Relaxed structures: Al2SeS

Biaxial strain was applied to a sheet of Al2SeS in its plane. Positive strain is tensile. Only the atoms relaxed in the strained cells.

A sheet of Al2SeS, +1.5% biaxial strain in its plane, relaxed in PBEsol:
8
Lattice="6.3702 0 0 0 3.684 0 0 0 18.0489" pbc="T T F"
Se 2.12 0 6.542
S 5.306 1.842 6.726
Al 4.271 0 7.734
Al 1.034 1.842 7.735
Al 4.219 0 10.314
Al 1.086 1.842 10.315
S 2.121 0 11.323
Se 5.306 1.842 11.507

A sheet of Al2SeS, +3% biaxial strain in its plane, relaxed in PBEsol:
8
Lattice="6.4643 0 0 0 3.7384 0 0 0 18.0489" pbc="T T F"
Se 2.152 0 6.57
S 5.385 1.869 6.753
Al 4.337 0 7.737
Al 1.047 1.869 7.736
Al 4.279 0 10.313
Al 1.104 1.869 10.312
S 2.153 0 11.295
Se 5.384 1.869 11.479

A sheet of Al2SeS, +6% biaxial strain in its plane, relaxed in PBEsol:
8
Lattice="6.6526 0 0 0 3.8473 0 0 0 18.0489" pbc="T T F"
Se 2.214 0 6.627
S 5.543 1.924 6.811
Al 4.467 0 7.743
Al 1.073 1.924 7.736
Al 4.399 0 10.313
Al 1.14 1.924 10.306
S 2.216 0 11.238
Se 5.54 1.924 11.422
